Relaxed structures: La4RuCu3

In La4RuCu3, a fraction x of the Cu atoms was replaced by Au. Every composition used one cell of 8 atoms with 3 of these sites, and the atoms and the lattice relaxed.

La4RuCu3 (Pmm2), relaxed in PBEsol (our DFT code):
{"group": "Pmm2", "cell": {"a": 3.957, "b": 4.507, "c": 10.516}, "sites": [["Cu", "1b", 0, 0.5, 0.593], ["Cu", "1c", 0.5, 0, 0.2172], ["Cu", "1d", 0.5, 0.5, 0.0922], ["La", "1a", 0, 0, 0.9998], ["La", "1b", 0, 0.5, 0.297], ["La", "1c", 0.5, 0, 0.5346], ["La", "1d", 0.5, 0.5, 0.8004], ["Ru", "1a", 0, 0, 0.7492]]}

La4RuCu3 (Pmm2), relaxed in SG4 (VASP):
{"group": "Pmm2", "cell": {"a": 3.943, "b": 4.513, "c": 10.55}, "sites": [["Cu", "1b", 0, 0.5, 0.594], ["Cu", "1c", 0.5, 0, 0.217], ["Cu", "1d", 0.5, 0.5, 0.0925], ["La", "1a", 0, 0, 0.0003], ["La", "1b", 0, 0.5, 0.2979], ["La", "1c", 0.5, 0, 0.5347], ["La", "1d", 0.5, 0.5, 0.8006], ["Ru", "1a", 0, 0, 0.7464]]}

La4RuCu3 (Pmm2), relaxed in r2SCAN+SOC (our DFT code):
{"group": "Pmm2", "cell": {"a": 4.049, "b": 4.657, "c": 10.466}, "sites": [["Cu", "1b", 0, 0.5, 0.5929], ["Cu", "1c", 0.5, 0, 0.2163], ["Cu", "1d", 0.5, 0.5, 0.0923], ["La", "1a", 0, 0, 0.996], ["La", "1b", 0, 0.5, 0.2927], ["La", "1c", 0.5, 0, 0.5386], ["La", "1d", 0.5, 0.5, 0.8015], ["Ru", "1a", 0, 0, 0.7533]]}

La4RuCu3 (Pmm2), relaxed in HSE06 (our DFT code):
{"group": "Pmm2", "cell": {"a": 4.013, "b": 4.761, "c": 10.557}, "sites": [["Cu", "1b", 0, 0.5, 0.5926], ["Cu", "1c", 0.5, 0, 0.2165], ["Cu", "1d", 0.5, 0.5, 0.0898], ["La", "1a", 0, 0, 0.9923], ["La", "1b", 0, 0.5, 0.2926], ["La", "1c", 0.5, 0, 0.5388], ["La", "1d", 0.5, 0.5, 0.7999], ["Ru", "1a", 0, 0, 0.761]]}

La4RuCu2Au (Pmm2), relaxed in PBEsol (our DFT code):
{"group": "Pmm2", "cell": {"a": 3.994, "b": 4.581, "c": 10.652}, "sites": [["Au", "1b", 0, 0.5, 0.5818], ["Cu", "1c", 0.5, 0, 0.2167], ["Cu", "1d", 0.5, 0.5, 0.0909], ["La", "1a", 0, 0, 0.9989], ["La", "1b", 0, 0.5, 0.2874], ["La", "1c", 0.5, 0, 0.5317], ["La", "1d", 0.5, 0.5, 0.8057], ["Ru", "1a", 0, 0, 0.7703]]}

La4RuCu2Au (Pmm2), relaxed in SG4 (VASP):
{"group": "Pmm2", "cell": {"a": 3.977, "b": 4.596, "c": 10.654}, "sites": [["Au", "1b", 0, 0.5, 0.5827], ["Cu", "1c", 0.5, 0, 0.2164], ["Cu", "1d", 0.5, 0.5, 0.091], ["La", "1a", 0, 0, 0.9991], ["La", "1b", 0, 0.5, 0.289], ["La", "1c", 0.5, 0, 0.533], ["La", "1d", 0.5, 0.5, 0.8059], ["Ru", "1a", 0, 0, 0.7664]]}

La4RuCu2Au (Pmm2), relaxed in r2SCAN+SOC (our DFT code):
{"group": "Pmm2", "cell": {"a": 4.07, "b": 4.676, "c": 10.706}, "sites": [["Au", "1b", 0, 0.5, 0.5804], ["Cu", "1c", 0.5, 0, 0.2159], ["Cu", "1d", 0.5, 0.5, 0.0921], ["La", "1a", 0, 0, 0.9969], ["La", "1b", 0, 0.5, 0.2859], ["La", "1c", 0.5, 0, 0.5342], ["La", "1d", 0.5, 0.5, 0.8057], ["Ru", "1a", 0, 0, 0.7724]]}

La4RuCu2Au (Pmm2), relaxed in HSE06 (our DFT code):
{"group": "Pmm2", "cell": {"a": 4.037, "b": 4.752, "c": 10.815}, "sites": [["Au", "1b", 0, 0.5, 0.5825], ["Cu", "1c", 0.5, 0, 0.2169], ["Cu", "1d", 0.5, 0.5, 0.0894], ["La", "1a", 0, 0, 0.9933], ["La", "1b", 0, 0.5, 0.2869], ["La", "1c", 0.5, 0, 0.5349], ["La", "1d", 0.5, 0.5, 0.8041], ["Ru", "1a", 0, 0, 0.7755]]}

La4RuCuAu2 (Pmm2), relaxed in PBEsol (our DFT code) (doubtful: two programs disagree under PBEsol):
{"group": "Pmm2", "cell": {"a": 4.019, "b": 4.613, "c": 10.808}, "sites": [["Au", "1b", 0, 0.5, 0.5815], ["Au", "1d", 0.5, 0.5, 0.0848], ["Cu", "1c", 0.5, 0, 0.2276], ["La", "1a", 0, 0, 0.9942], ["La", "1b", 0, 0.5, 0.2933], ["La", "1c", 0.5, 0, 0.5333], ["La", "1d", 0.5, 0.5, 0.8001], ["Ru", "1a", 0, 0, 0.7686]]}

La4RuCuAu2 (Pmm2), relaxed in r2SCAN+SOC (our DFT code):
{"group": "Pmm2", "cell": {"a": 4.1, "b": 4.677, "c": 10.881}, "sites": [["Au", "1b", 0, 0.5, 0.5806], ["Au", "1d", 0.5, 0.5, 0.0854], ["Cu", "1c", 0.5, 0, 0.2268], ["La", "1a", 0, 0, 0.9926], ["La", "1b", 0, 0.5, 0.2914], ["La", "1c", 0.5, 0, 0.5349], ["La", "1d", 0.5, 0.5, 0.8004], ["Ru", "1a", 0, 0, 0.7714]]}

La4RuCuAu2 (Pmm2), relaxed in HSE06 (our DFT code):
{"group": "Pmm2", "cell": {"a": 4.052, "b": 4.777, "c": 10.945}, "sites": [["Au", "1b", 0, 0.5, 0.583], ["Au", "1d", 0.5, 0.5, 0.0844], ["Cu", "1c", 0.5, 0, 0.2242], ["La", "1a", 0, 0, 0.9892], ["La", "1b", 0, 0.5, 0.2913], ["La", "1c", 0.5, 0, 0.5371], ["La", "1d", 0.5, 0.5, 0.8008], ["Ru", "1a", 0, 0, 0.7736]]}

La4RuAu3 (Pmm2), relaxed in r2SCAN+SOC (our DFT code):
{"group": "Pmm2", "cell": {"a": 4.078, "b": 4.75, "c": 10.961}, "sites": [["Au", "1b", 0, 0.5, 0.5789], ["Au", "1c", 0.5, 0, 0.244], ["Au", "1d", 0.5, 0.5, 0.0758], ["La", "1a", 0, 0, 0.99], ["La", "1b", 0, 0.5, 0.2899], ["La", "1c", 0.5, 0, 0.5371], ["La", "1d", 0.5, 0.5, 0.7977], ["Ru", "1a", 0, 0, 0.7702]]}

La4RuAu3 (Pmm2), relaxed in HSE06 (our DFT code):
{"group": "Pmm2", "cell": {"a": 4.039, "b": 4.847, "c": 10.963}, "sites": [["Au", "1b", 0, 0.5, 0.5811], ["Au", "1c", 0.5, 0, 0.2397], ["Au", "1d", 0.5, 0.5, 0.0764], ["La", "1a", 0, 0, 0.9875], ["La", "1b", 0, 0.5, 0.2902], ["La", "1c", 0.5, 0, 0.5383], ["La", "1d", 0.5, 0.5, 0.7986], ["Ru", "1a", 0, 0, 0.7717]]}
